Relaxed structures: GaAl2N3

Films of GaAl2N3 with (010) faces were cut to different thicknesses. Each has the bulk's composition, and bare surfaces. Indices refer to the conventional cell of the ordered crystal (Imm2). On the cubic axes of the simpler crystal in which Al and Ga aren't told apart, (010) is of the type {110}. The in-plane lattice was held at the bulk's, and all atoms relaxed.

The (010) surface of GaAl2N3 (Imm2), 4.7 Å film, relaxed in PBEsol (Quantum ESPRESSO):
6
Lattice="3.127 0 0 0 4.4152 0 0 0 16.195" pbc="T T F"
N 1.563 1 6.483
Al 0 0.145 6.688
Ga 1.563 2.15 8.097
N 0 3.287 8.097
Al 0 0.145 9.507
N 1.563 1 9.712

The (010) surface of GaAl2N3 (Imm2), 9.4 Å film, relaxed in PBEsol (Quantum ESPRESSO):
12
Lattice="3.127 0 0 0 4.4152 0 0 0 20.8807" pbc="T T F"
N 1.563 1.025 6.493
Al 0 0.181 6.721
Ga 1.563 2.184 8.048
N 0 3.323 8.084
N 1.563 1.044 9.69
Al 0 4.384 9.683
Al 1.563 2.176 11.198
N 0 3.252 11.19
N 1.563 1.115 12.797
Ga 0 4.392 12.833
Al 1.563 2.389 14.16
N 0 3.233 14.388

The (010) surface of GaAl2N3 (Imm2), 14.1 Å film, relaxed in PBEsol (Quantum ESPRESSO):
18
Lattice="3.127 0 0 0 4.4152 0 0 0 25.5664" pbc="T T F"
N 1.563 1.036 6.488
Al 0 0.192 6.716
Ga 1.563 2.193 8.045
N 0 3.334 8.08
N 1.563 1.058 9.689
Al 0 4.398 9.675
Al 1.563 2.184 11.208
N 0 3.26 11.184
N 1.563 1.136 12.783
Ga 0 4.392 12.783
Al 1.563 2.184 14.359
N 0 3.26 14.382
N 1.563 1.058 15.878
Al 0 4.398 15.891
Ga 1.563 2.193 17.522
N 0 3.334 17.486
Al 0 0.192 18.85
N 1.563 1.036 19.078

The (010) surface of GaAl2N3 (Imm2), 18.7 Å film, relaxed in PBEsol (Quantum ESPRESSO):
24
Lattice="3.127 0 0 0 4.4152 0 0 0 30.2521" pbc="T T F"
N 1.563 1.043 6.489
Al 0 0.199 6.716
Ga 1.563 2.201 8.045
N 0 3.34 8.08
N 1.563 1.064 9.688
Al 0 4.404 9.675
Al 1.563 2.189 11.206
N 0 3.265 11.183
N 1.563 1.14 12.781
Ga 0 4.397 12.783
Al 1.563 2.191 14.352
N 0 3.266 14.381
N 1.563 1.058 15.871
Al 0 4.399 15.9
Ga 1.563 2.189 17.469
N 0 3.348 17.471
Al 0 4.397 19.046
N 1.563 1.057 19.069
Al 1.563 2.196 20.577
N 0 3.271 20.564
N 1.563 1.133 22.172
Ga 0 4.409 22.207
Al 1.563 2.407 23.536
N 0 3.251 23.763
